Relaxed structures: Na3VP2Cl2

In Na3VP2Cl2, every P atom was replaced by As or Sb. Each began in the structure of Na3VP2Cl2, and the atoms and the lattice relaxed within its symmetry.

Na3VAs2Cl2 (Fmm2), held on the lattice of Na3VP2Cl2, relaxed in PBE (VASP):
{"group": "Fmm2", "cell": {"a": 8.666, "b": 8.894, "c": 11.957}, "sites": [["As", "8d", 0.2089, 0, 0.8926], ["Cl", "8c", 0, 0.2177, 0.1094], ["Na", "4a", 0, 0, 0.5083], ["Na", "8b", 0.25, 0.25, 0.2433], ["V", "4a", 0, 0, 0.001]]}
